Relaxed structures: SnPbSi4CGe5

Biaxial strain was applied to SnPbSi4CGe5 in the (0001) plane. Positive strain is tensile. Indices refer to the conventional cell of the ordered crystal (R3). The atoms and the rest of the lattice relaxed, so that the only stress is the imposed one.

SnPbSi4CGe5 (R3), +0.8% biaxial strain in the (0001) plane, relaxed in r2SCAN (VASP):
{"group": "R3", "cell": {"a": 6.791, "c": 19.54}, "sites": [["C", "3a", 0, 0, 0.8217], ["Ge", "3a", 0, 0, 0.1741], ["Ge", "3a", 0, 0, 0.4861], ["Ge", "9b", 0.0176, 0.3394, 0.0072], ["Pb", "3a", 0, 0, 0.6193], ["Si", "3a", 0, 0, 0.2997], ["Si", "9b", 0.0091, 0.2899, 0.7953], ["Sn", "3a", 0, 0, 0.9418]]}

SnPbSi4CGe5 (R3), +0.8% biaxial strain in the (0001) plane, relaxed in PBEsol (GPAW):
{"group": "R3", "cell": {"a": 6.767, "c": 19.53}, "sites": [["C", "3a", 0, 0, 0.1778], ["Ge", "3a", 0, 0, 0.5165], ["Ge", "3a", 0, 0, 0.8252], ["Ge", "9b", 0.0029, 0.3485, 0.3256], ["Pb", "3a", 0, 0, 0.3826], ["Si", "3a", 0, 0, 0.6996], ["Si", "9b", 0.0555, 0.3772, 0.8706], ["Sn", "3a", 0, 0, 0.0596]]}

SnPbSi4CGe5 (R3), +1.6% biaxial strain in the (0001) plane, relaxed in r2SCAN (VASP):
{"group": "R3", "cell": {"a": 6.845, "c": 19.491}, "sites": [["C", "3a", 0, 0, 0.8218], ["Ge", "3a", 0, 0, 0.1737], ["Ge", "3a", 0, 0, 0.486], ["Ge", "9b", 0.0178, 0.3403, 0.0068], ["Pb", "3a", 0, 0, 0.6198], ["Si", "3a", 0, 0, 0.2998], ["Si", "9b", 0.0085, 0.2891, 0.7954], ["Sn", "3a", 0, 0, 0.9424]]}

SnPbSi4CGe5 (R3), +1.6% biaxial strain in the (0001) plane, relaxed in PBEsol (GPAW):
{"group": "R3", "cell": {"a": 6.821, "c": 19.455}, "sites": [["C", "3a", 0, 0, 0.1777], ["Ge", "3a", 0, 0, 0.5168], ["Ge", "3a", 0, 0, 0.8255], ["Ge", "9b", 0.0042, 0.3485, 0.3261], ["Pb", "3a", 0, 0, 0.3823], ["Si", "3a", 0, 0, 0.6994], ["Si", "9b", 0.0558, 0.3782, 0.8705], ["Sn", "3a", 0, 0, 0.0587]]}

SnPbSi4CGe5 (R3), +2.4% biaxial strain in the (0001) plane, relaxed in r2SCAN (VASP):
{"group": "R3", "cell": {"a": 6.899, "c": 19.443}, "sites": [["C", "3a", 0, 0, 0.1782], ["Ge", "3a", 0, 0, 0.514], ["Ge", "3a", 0, 0, 0.8266], ["Ge", "9b", 0.0078, 0.3513, 0.3269], ["Pb", "3a", 0, 0, 0.3798], ["Si", "3a", 0, 0, 0.7002], ["Si", "9b", 0.0529, 0.3784, 0.8712], ["Sn", "3a", 0, 0, 0.0571]]}

SnPbSi4CGe5 (R3), +2.4% biaxial strain in the (0001) plane, relaxed in PBEsol (GPAW):
{"group": "R3", "cell": {"a": 6.875, "c": 19.386}, "sites": [["C", "3a", 0, 0, 0.8224], ["Ge", "3a", 0, 0, 0.1742], ["Ge", "3a", 0, 0, 0.483], ["Ge", "9b", 0.0154, 0.3386, 0.0069], ["Pb", "3a", 0, 0, 0.6181], ["Si", "3a", 0, 0, 0.3008], ["Si", "9b", 0.0103, 0.2875, 0.7963], ["Sn", "3a", 0, 0, 0.9421]]}

SnPbSi4CGe5 (R3), +2.4% biaxial strain in the (0001) plane, other dimensions held, relaxed in r2SCAN (VASP):
{"group": "R3", "cell": {"a": 6.899, "c": 19.598}, "sites": [["C", "3a", 0, 0, 0.1782], ["Ge", "3a", 0, 0, 0.5136], ["Ge", "3a", 0, 0, 0.8264], ["Ge", "9b", 0.0078, 0.3511, 0.3267], ["Pb", "3a", 0, 0, 0.38], ["Si", "3a", 0, 0, 0.7003], ["Si", "9b", 0.0528, 0.3784, 0.8714], ["Sn", "3a", 0, 0, 0.0571]]}

SnPbSi4CGe5 (R3), +2.4% biaxial strain in the (0001) plane, other dimensions held, relaxed in PBEsol (GPAW):
{"group": "R3", "cell": {"a": 6.875, "c": 19.613}, "sites": [["C", "3a", 0, 0, 0.8223], ["Ge", "3a", 0, 0, 0.1743], ["Ge", "3a", 0, 0, 0.4838], ["Ge", "9b", 0.0152, 0.3385, 0.0071], ["Pb", "3a", 0, 0, 0.618], ["Si", "3a", 0, 0, 0.3005], ["Si", "9b", 0.0101, 0.2875, 0.796], ["Sn", "3a", 0, 0, 0.9418]]}
